Relaxed structures: HgZnSeTe

In HgZnSeTe, every Zn atom was replaced by Mg, Cd or Pb. Each began in the structure of HgZnSeTe, and the atoms and the lattice relaxed within its symmetry.

HgCdSeTe (R3m), held on the lattice of HgZnSeTe, relaxed in PBE:
{"group": "R3m", "cell": {"a": 4.374, "c": 21.727}, "sites": [["Cd", "3a", 0, 0, 0.9946], ["Hg", "3a", 0, 0, 0.5061], ["Se", "3a", 0, 0, 0.6267], ["Te", "3a", 0, 0, 0.1225]]}
